Relaxed structures: MgSiO3

In MgSiO3, one Mg atom in 14 was replaced by Ga or Sb. All runs used one cell of 70 atoms, in which the atoms and the lattice relaxed.

MgSiO3 (R-3), relaxed in r2SCAN+rVV10:
{"group": "R-3", "cell": {"a": 4.724, "c": 13.522}, "sites": [["Mg", "6c", 0, 0, 0.1405], ["O", "18f", 0.0113, 0.3804, 0.9262], ["Si", "6c", 0, 0, 0.3424]]}

Sb substituting for Mg in MgSiO3 (R-3), 1 in 14, spin-polarized, relaxed in HSE06:
{"group": "R3", "cell": {"a": 12.593, "c": 13.739}, "sites": [["Mg", "3a", 0, 0, 0.1383], ["Mg", "9b", 0.0466, 0.8138, 0.8021], ["Mg", "9b", 0.0503, 0.8082, 0.5281], ["Mg", "9b", 0.1436, 0.4266, 0.8619], ["Mg", "9b", 0.1446, 0.4299, 0.1397], ["O", "9b", 0.0028, 0.3493, 0.4056], ["O", "9b", 0.0198, 0.679, 0.9292], ["O", "9b", 0.0318, 0.1313, 0.73], ["O", "9b", 0.0344, 0.4784, 0.9265], ["O", "9b", 0.0466, 0.4551, 0.2587], ["O", "9b", 0.0514, 0.1623, 0.0722], ["O", "9b", 0.0622, 0.1404, 0.4055], ["O", "9b", 0.0689, 0.4954, 0.5933], ["O", "9b", 0.1263, 0.7454, 0.0743], ["O", "9b", 0.1272, 0.0965, 0.2605], ["O", "9b", 0.1423, 0.0811, 0.5897], ["O", "9b", 0.1454, 0.7803, 0.4053], ["O", "9b", 0.1581, 0.7619, 0.7437], ["O", "9b", 0.1863, 0.1269, 0.9266], ["Sb", "3a", 0, 0, 0.8993], ["Si", "3a", 0, 0, 0.3409], ["Si", "3a", 0, 0, 0.6568], ["Si", "9b", 0.0467, 0.8028, 0.0108], ["Si", "9b", 0.0494, 0.813, 0.3252], ["Si", "9b", 0.1363, 0.4222, 0.6612], ["Si", "9b", 0.145, 0.4284, 0.338]]}

Sb substituting for Mg in MgSiO3 (R-3), 1 in 14, spin-polarized, relaxed in r2SCAN+rVV10:
{"group": "R3", "cell": {"a": 12.593, "c": 13.686}, "sites": [["Mg", "3a", 0, 0, 0.1387], ["Mg", "9b", 0.0466, 0.8133, 0.8032], ["Mg", "9b", 0.0503, 0.8085, 0.5273], ["Mg", "9b", 0.1436, 0.4267, 0.8611], ["Mg", "9b", 0.1446, 0.4296, 0.1403], ["O", "9b", 0.0028, 0.3491, 0.406], ["O", "9b", 0.0195, 0.6787, 0.9287], ["O", "9b", 0.0322, 0.1317, 0.7308], ["O", "9b", 0.0347, 0.4784, 0.9262], ["O", "9b", 0.047, 0.4554, 0.2582], ["O", "9b", 0.0513, 0.1624, 0.0727], ["O", "9b", 0.0619, 0.1406, 0.4058], ["O", "9b", 0.0688, 0.495, 0.5927], ["O", "9b", 0.1263, 0.7455, 0.0747], ["O", "9b", 0.1271, 0.0963, 0.2601], ["O", "9b", 0.1421, 0.0811, 0.5896], ["O", "9b", 0.1451, 0.78, 0.4056], ["O", "9b", 0.1578, 0.7616, 0.7441], ["O", "9b", 0.1868, 0.127, 0.9259], ["Sb", "3a", 0, 0, 0.899], ["Si", "3a", 0, 0, 0.3415], ["Si", "3a", 0, 0, 0.6568], ["Si", "9b", 0.0467, 0.8028, 0.0113], ["Si", "9b", 0.0494, 0.8131, 0.3245], ["Si", "9b", 0.1361, 0.4219, 0.6606], ["Si", "9b", 0.1452, 0.4284, 0.3386]]}
